Relaxed structures: Ni3Al

The crystal structure of Ni3Al was changed from Pm-3m to I4/mmm or Cmmm. The composition was held, and the atoms and the lattice relaxed within each structure's symmetry.

Ni3Al (Pm-3m), spin-polarized, relaxed in BEEF-vdW (VASP):
{"group": "Pm-3m", "cell": {"a": 3.58}, "sites": [["Al", "1a", 0, 0, 0], ["Ni", "3c", 0, 0.5, 0.5]]}

Ni3Al (Pm-3m), spin-polarized, relaxed in HSE03 (our DFT code):
{"group": "Pm-3m", "cell": {"a": 3.546}, "sites": [["Al", "1a", 0, 0, 0], ["Ni", "3c", 0, 0.5, 0.5]]}

Ni3Al (Pm-3m), spin-polarized, relaxed in HSE06 (our DFT code):
{"group": "Pm-3m", "cell": {"a": 3.543}, "sites": [["Al", "1a", 0, 0, 0], ["Ni", "3c", 0, 0.5, 0.5]]}

Ni3Al (I4/mmm), relaxed in BEEF-vdW (VASP):
{"group": "I4/mmm", "cell": {"a": 3.679, "c": 6.807}, "sites": [["Al", "2b", 0, 0, 0.5], ["Ni", "2a", 0, 0, 0], ["Ni", "4d", 0, 0.5, 0.25]]}

Ni3Al (I4/mmm), relaxed in HSE03 (our DFT code):
{"group": "I4/mmm", "cell": {"a": 3.688, "c": 6.486}, "sites": [["Al", "2b", 0, 0, 0.5], ["Ni", "2a", 0, 0, 0], ["Ni", "4d", 0, 0.5, 0.25]]}

Ni3Al (Cmmm), relaxed in r2SCAN (our DFT code):
{"group": "Cmmm", "cell": {"a": 5.132, "b": 6.351, "c": 2.7}, "sites": [["Al", "2b", 0, 0.5, 0], ["Ni", "2a", 0, 0, 0], ["Ni", "4f", 0.25, 0.25, 0.5]]}

Ni3Al (Cmmm), relaxed in PBEsol (our DFT code):
{"group": "Cmmm", "cell": {"a": 5.095, "b": 6.434, "c": 2.674}, "sites": [["Al", "2b", 0, 0.5, 0], ["Ni", "2a", 0, 0, 0], ["Ni", "4f", 0.25, 0.25, 0.5]]}

Ni3Al (Cmmm), relaxed in BEEF-vdW (VASP):
{"group": "Cmmm", "cell": {"a": 5.212, "b": 6.45, "c": 2.744}, "sites": [["Al", "2b", 0, 0.5, 0], ["Ni", "2a", 0, 0, 0], ["Ni", "4f", 0.25, 0.25, 0.5]]}

Ni3Al (Cmmm), relaxed in LDA (Quantum ESPRESSO):
{"group": "Cmmm", "cell": {"a": 5.035, "b": 6.376, "c": 2.644}, "sites": [["Al", "2b", 0, 0.5, 0], ["Ni", "2a", 0, 0, 0], ["Ni", "4f", 0.25, 0.25, 0.5]]}

Ni3Al (Cmmm), relaxed in HSE03 (our DFT code):
{"group": "Cmmm", "cell": {"a": 5.136, "b": 6.292, "c": 2.733}, "sites": [["Al", "2b", 0, 0.5, 0], ["Ni", "2a", 0, 0, 0], ["Ni", "4f", 0.25, 0.25, 0.5]]}

Ni3Al (Cmmm), relaxed in HSE06 (our DFT code):
{"group": "Cmmm", "cell": {"a": 5.139, "b": 6.267, "c": 2.737}, "sites": [["Al", "2b", 0, 0.5, 0], ["Ni", "2a", 0, 0, 0], ["Ni", "4f", 0.25, 0.25, 0.5]]}
